Relaxed structures: WAlS4

In WAlS4, a fraction x of the S atoms was replaced by Se. Every composition used one cell of 6 atoms with 4 of these sites, and the atoms and the lattice relaxed.

WAlS4 (Cmmm), relaxed in optB88-vdW (VASP):
{"group": "Cmmm", "cell": {"a": 7.941, "b": 8.423, "c": 3.446}, "sites": [["Al", "2a", 0, 0, 0], ["S", "4h", 0.197, 0, 0.5], ["S", "4i", 0, 0.3007, 0], ["W", "2c", 0, 0.5, 0.5]]}

WAlS4 (Cmmm), relaxed in SOGGA (VASP):
{"group": "Cmmm", "cell": {"a": 7.877, "b": 8.3, "c": 3.371}, "sites": [["Al", "2a", 0, 0, 0], ["S", "4h", 0.1994, 0, 0.5], ["S", "4i", 0, 0.2981, 0], ["W", "2c", 0, 0.5, 0.5]]}

WAlS4 (Cmmm), relaxed in r2SCAN+SOC (our DFT code):
{"group": "Cmmm", "cell": {"a": 7.917, "b": 8.425, "c": 3.425}, "sites": [["Al", "2a", 0, 0, 0], ["S", "4h", 0.1969, 0, 0.5], ["S", "4i", 0, 0.3022, 0], ["W", "2c", 0, 0.5, 0.5]]}

WAlS4 (Cmmm), relaxed in HISS (our DFT code):
{"group": "Cmmm", "cell": {"a": 7.865, "b": 8.42, "c": 3.401}, "sites": [["Al", "2a", 0, 0, 0], ["S", "4h", 0.196, 0, 0.5], ["S", "4i", 0, 0.3044, 0], ["W", "2c", 0, 0.5, 0.5]]}

WAlSeS3 (Amm2), unstable to distortion according to a learned potential, relaxed in PBEsol (our DFT code) (doubtful: the cells may differ in a second way, such as a distortion that only some of them made, so their differences needn't come from the stated change):
{"group": "Amm2", "cell": {"a": 3.45, "b": 8.187, "c": 8.212}, "sites": [["Al", "2a", 0, 0, 0.975], ["S", "2b", 0.5, 0, 0.7979], ["S", "4d", 0, 0.1996, 0.5185], ["Se", "2b", 0.5, 0, 0.2002], ["W", "2b", 0.5, 0, 0.4899]]}

WAlSeS3 (Amm2), unstable to distortion according to a learned potential, relaxed in SOGGA (VASP) (doubtful: the cells may differ in a second way, such as a distortion that only some of them made, so their differences needn't come from the stated change):
{"group": "Amm2", "cell": {"a": 3.435, "b": 8.148, "c": 8.189}, "sites": [["Al", "2a", 0, 0, 0.9748], ["S", "2b", 0.5, 0, 0.7967], ["S", "4d", 0, 0.2007, 0.5189], ["Se", "2b", 0.5, 0, 0.2002], ["W", "2b", 0.5, 0, 0.4904]]}

WAlSeS3 (Amm2), unstable to distortion according to a learned potential, relaxed in HSE06 (our DFT code) (doubtful: the cells may differ in a second way, such as a distortion that only some of them made, so their differences needn't come from the stated change):
{"group": "Amm2", "cell": {"a": 3.443, "b": 8.302, "c": 8.291}, "sites": [["Al", "2a", 0, 0, 0.9747], ["S", "2b", 0.5, 0, 0.8024], ["S", "4d", 0, 0.1952, 0.5193], ["Se", "2b", 0.5, 0, 0.1996], ["W", "2b", 0.5, 0, 0.4847]]}

WAlSe2S2 (Cmmm), unstable to distortion according to a learned potential, relaxed in PBEsol (our DFT code):
{"group": "Cmmm", "cell": {"a": 7.832, "b": 8.948, "c": 3.442}, "sites": [["Al", "2a", 0, 0, 0], ["S", "4h", 0.1966, 0, 0.5], ["Se", "4i", 0, 0.2968, 0], ["W", "2c", 0, 0.5, 0.5]]}

WAlSe2S2 (Cmmm), unstable to distortion according to a learned potential, relaxed in optB88-vdW (VASP):
{"group": "Cmmm", "cell": {"a": 7.898, "b": 9.082, "c": 3.494}, "sites": [["Al", "2a", 0, 0, 0], ["S", "4h", 0.1949, 0, 0.5], ["Se", "4i", 0, 0.2986, 0], ["W", "2c", 0, 0.5, 0.5]]}

WAlSe2S2 (Cmmm), unstable to distortion according to a learned potential, relaxed in SOGGA (VASP):
{"group": "Cmmm", "cell": {"a": 7.815, "b": 8.908, "c": 3.422}, "sites": [["Al", "2a", 0, 0, 0], ["S", "4h", 0.1971, 0, 0.5], ["Se", "4i", 0, 0.2955, 0], ["W", "2c", 0, 0.5, 0.5]]}

WAlSe2S2 (Cmmm), unstable to distortion according to a learned potential, relaxed in r2SCAN+SOC (our DFT code):
{"group": "Cmmm", "cell": {"a": 7.874, "b": 9.065, "c": 3.479}, "sites": [["Al", "2a", 0, 0, 0], ["S", "4h", 0.1946, 0, 0.5], ["Se", "4i", 0, 0.3005, 0], ["W", "2c", 0, 0.5, 0.5]]}

WAlSe2S2 (Cmmm), unstable to distortion according to a learned potential, relaxed in HISS (our DFT code):
{"group": "Cmmm", "cell": {"a": 7.825, "b": 9.057, "c": 3.458}, "sites": [["Al", "2a", 0, 0, 0], ["S", "4h", 0.1936, 0, 0.5], ["Se", "4i", 0, 0.303, 0], ["W", "2c", 0, 0.5, 0.5]]}

WAlSe2S2 (Cmmm), unstable to distortion according to a learned potential, relaxed in HSE06 (our DFT code):
{"group": "Cmmm", "cell": {"a": 7.851, "b": 9.065, "c": 3.463}, "sites": [["Al", "2a", 0, 0, 0], ["S", "4h", 0.1948, 0, 0.5], ["Se", "4i", 0, 0.3014, 0], ["W", "2c", 0, 0.5, 0.5]]}

WAlSe3S (Amm2), unstable to distortion according to a learned potential, relaxed in PBEsol (our DFT code) (doubtful: the cells may differ in a second way, such as a distortion that only some of them made, so their differences needn't come from the stated change):
{"group": "Amm2", "cell": {"a": 3.52, "b": 8.804, "c": 8.163}, "sites": [["Al", "2a", 0, 0, 0.0012], ["S", "2b", 0.5, 0, 0.1942], ["Se", "2b", 0.5, 0, 0.8024], ["Se", "4d", 0, 0.1983, 0.514], ["W", "2b", 0.5, 0, 0.4741]]}

WAlSe3S (Amm2), unstable to distortion according to a learned potential, relaxed in SOGGA (VASP) (doubtful: the cells may differ in a second way, such as a distortion that only some of them made, so their differences needn't come from the stated change):
{"group": "Amm2", "cell": {"a": 3.508, "b": 8.754, "c": 8.129}, "sites": [["Al", "2a", 0, 0, 0.0015], ["S", "2b", 0.5, 0, 0.1944], ["Se", "2b", 0.5, 0, 0.8011], ["Se", "4d", 0, 0.1997, 0.514], ["W", "2b", 0.5, 0, 0.475]]}

WAlSe3S (Amm2), unstable to distortion according to a learned potential, relaxed in HSE06 (our DFT code) (doubtful: the cells may differ in a second way, such as a distortion that only some of them made, so their differences needn't come from the stated change):
{"group": "Amm2", "cell": {"a": 3.492, "b": 9.032, "c": 8.273}, "sites": [["Al", "2a", 0, 0, 0.0002], ["S", "2b", 0.5, 0, 0.1929], ["Se", "2b", 0.5, 0, 0.8075], ["Se", "4d", 0, 0.192, 0.5145], ["W", "2b", 0.5, 0, 0.4703]]}

WAlSe4 (Cmmm), unstable to distortion according to a learned potential, relaxed in optB88-vdW (VASP):
{"group": "Cmmm", "cell": {"a": 8.396, "b": 8.923, "c": 3.645}, "sites": [["Al", "2a", 0, 0, 0], ["Se", "4h", 0.1977, 0, 0.5], ["Se", "4i", 0, 0.3013, 0], ["W", "2c", 0, 0.5, 0.5]]}

WAlSe4 (Cmmm), unstable to distortion according to a learned potential, relaxed in SOGGA (VASP):
{"group": "Cmmm", "cell": {"a": 8.298, "b": 8.759, "c": 3.561}, "sites": [["Al", "2a", 0, 0, 0], ["Se", "4h", 0.1998, 0, 0.5], ["Se", "4i", 0, 0.2982, 0], ["W", "2c", 0, 0.5, 0.5]]}

WAlSe4 (Cmmm), unstable to distortion according to a learned potential, relaxed in r2SCAN+SOC (our DFT code):
{"group": "Cmmm", "cell": {"a": 8.355, "b": 8.924, "c": 3.616}, "sites": [["Al", "2a", 0, 0, 0], ["Se", "4h", 0.1969, 0, 0.5], ["Se", "4i", 0, 0.3033, 0], ["W", "2c", 0, 0.5, 0.5]]}

WAlSe4 (Cmmm), unstable to distortion according to a learned potential, relaxed in HSE06 (our DFT code):
{"group": "Cmmm", "cell": {"a": 8.34, "b": 8.962, "c": 3.593}, "sites": [["Al", "2a", 0, 0, 0], ["Se", "4h", 0.1964, 0, 0.5], ["Se", "4i", 0, 0.3052, 0], ["W", "2c", 0, 0.5, 0.5]]}
